Crystal record: AgNiVF6 (P321)

The starting structure is that of LiMnVF6 (P321), with Mn replaced by Ni, and Li replaced by Ag.

Method
VASP relaxed the atoms and the lattice in PBE+U, with PBE PAW potentials (F, V_pv, Ni_pv, Ag), a 520 eV cutoff, Gaussian smearing of 0.05 eV, U = 3.25 eV on V d, U = 6.2 eV on Ni d and 3×3×5 k-points along the computed cell's own vectors. r2SCAN was run once at that geometry, with no U, from the same starting spins. The spins are collinear and spin–orbit coupling is left out, so no moment has an orbital part. An atom's moment is the part within a sphere round it, so the atoms' moments needn't add up to the cell's. In a test, such moments on V to Ni lay typically 0.2 to 0.4 μB from measured ordered moments. In a test, a search of spin orders like the one below ended with antiparallel spins for three in four known antiferromagnets, and with parallel ones for seven in eight ferromagnets.

Computing times, on virtual CPUs of a shared Intel Xeon server
Method | k-points | Work | Runs | Total CPU time
PBE+U (VASP) | 3×3×5 | 1 cell of 27 atoms, relaxed | 4 | 4.6 h
r2SCAN (VASP) | 3×3×5 | 1 cell of 27 atoms, fixed geometry | 1 | 2.2 h
A total includes any relaxation, mostly from another method's geometry, and further runs for band edges, spin states, other properties or references, whose cells and meshes can differ.

The PBE+U formation energy is against the pure elements, each relaxed by the same method but with no U on V or Ni. It includes the fitted corrections of Wang et al. (2021) that the Materials Project uses: −0.462 eV for each F, −1.700 eV for each V and −2.541 eV for each Ni. In a test on known compounds, such values lay typically 0.05 eV per atom from measured enthalpies, and over 0.18 in one case of ten. It doesn't show whether the crystal is stable against other compounds.

Structure
The crystal is trigonal, P321 (No. 150), with a = 9.284 Å, c = 4.715 Å. These and the sites are of the conventional cell, and the computed one has 27 atoms.

Element | Site | Position | Spin moment in PBE+U (μB) | Spin moment in r2SCAN (μB)
F | 6g | 0.0741, 0.5261, 0.2540 | 0.02 | 0.03
F | 6g | 0.4078, 0.1995, 0.2391 | 0.02 | 0.04
F | 6g | 0.1323, 0.2561, 0.2630 | 0.02 | 0.02
V | 3f | 0, 0.3226, 1/2 | 1.92 | 1.89
Ni | 3e | 0, 0.6558, 0 | 1.86 | 1.78
Ag | 1a | 0, 0, 0 | −0.01 | −0.02
Ag | 2d | 2/3, 1/3, 0.4918 | 0.01 | 0.01

Results
Property | Method and value
Net spin moment of the 27-atom cell | PBE+U gives 12.00 μB, r2SCAN gives 12.02 μB
Formation energy | PBE+U gives −2.405 eV/atom
Volume | PBE+U gives 13.04 Å³ per atom

In PBE+U the state given has parallel spins, and a gap at the computed k-points. Its spins started with sizes of 3 μB on V and 3 μB on Ni. The crystal was first relaxed from a start with parallel spins, and two other patterns of signs were then tried at that geometry. The first state is the one given. The nearest other had antiparallel spins that don't cancel, with a net moment of 8.00 μB for this cell, and lay 3 meV per atom of Ni or V above it. So small a difference leaves the true order open. The relaxation kept the symmetry of the atoms and their starting spins. Any distortions of under 0.02 Å were then averaged out.